Crystal record: Fe6Co5Pt (Pmmm)

This crystal was built from Fe6Co5Ni (Pmmm; itself made from CoFe by substitution) by replacing Ni by Pt.

How was it computed?
PBEsol: plane-wave DFT (VASP), gave the structure
SevenNet-l3i5: machine-learned potential, relaxed for itself
rSCAN: meta-GGA DFT (VASP), at the PBEsol geometry

Computing times, on virtual CPUs of a shared Intel Xeon server
Method | k-points | One run
PBEsol (VASP) | 11×6×4 | 3.4 min on 8 CPUs
rSCAN (VASP) | 11×6×4 | 8.1 min on 12 CPUs
SevenNet-l3i5 | n/a | under 1 s on 1 CPU
One run is the wall time to compute the 12-atom cell from scratch, at fixed geometry with those k-points, plus any analysis of its bands, orbitals and charges, which differs between methods.

The density of states is a broadened average over interpolated bands, and can be 20% or more from the value at the Fermi level itself. The spins were started parallel, and another order may lie lower.

Where are the atoms?
The crystal is orthorhombic (Pmmm). Its primitive cell in POSCAR format:
Fe6Co5Pt
1.0
2.8023 0 0
0 5.6807 0
0 0 8.6068
Fe Co Pt
6 5 1
Direct
0 0.2666 0.1788
0 0.2447 0.5
0 0.2666 0.8212
0 0.7334 0.1788
0 0.7553 0.5
0 0.7334 0.8212
0.5 0.5 0.3433
0.5 0.5 0.6567
0.5 0.5 0
0.5 0 0.3339
0.5 0 0.6661
0.5 0 0

What does the calculation predict?
Property | Method and value
Formation energy (eV/atom) | PBEsol gives −0.019, SevenNet-l3i5 gives −0.103
Spin moment per atom (μB) | PBEsol gives 2.15, rSCAN gives 2.29
Volume per atom (Å³) | PBEsol gives 11.42, SevenNet-l3i5 gives 11.55
Bulk modulus (GPa) | SevenNet-l3i5 gives 133
Density of states within 0.4 eV of E_F (states/eV per atom) | PBEsol gives 1.00, rSCAN gives 0.63

It has no band gap in PBEsol, and the states at the Fermi level are mainly Fe d and Co d. The force field EAM disagrees on the bulk modulus, giving 204 GPa. LDA in the program GPAW has no result, as it didn't converge within the allowed steps.

What is known of its stability?
At 0 K, SevenNet-l3i5 finds no imaginary vibration at the zone centre.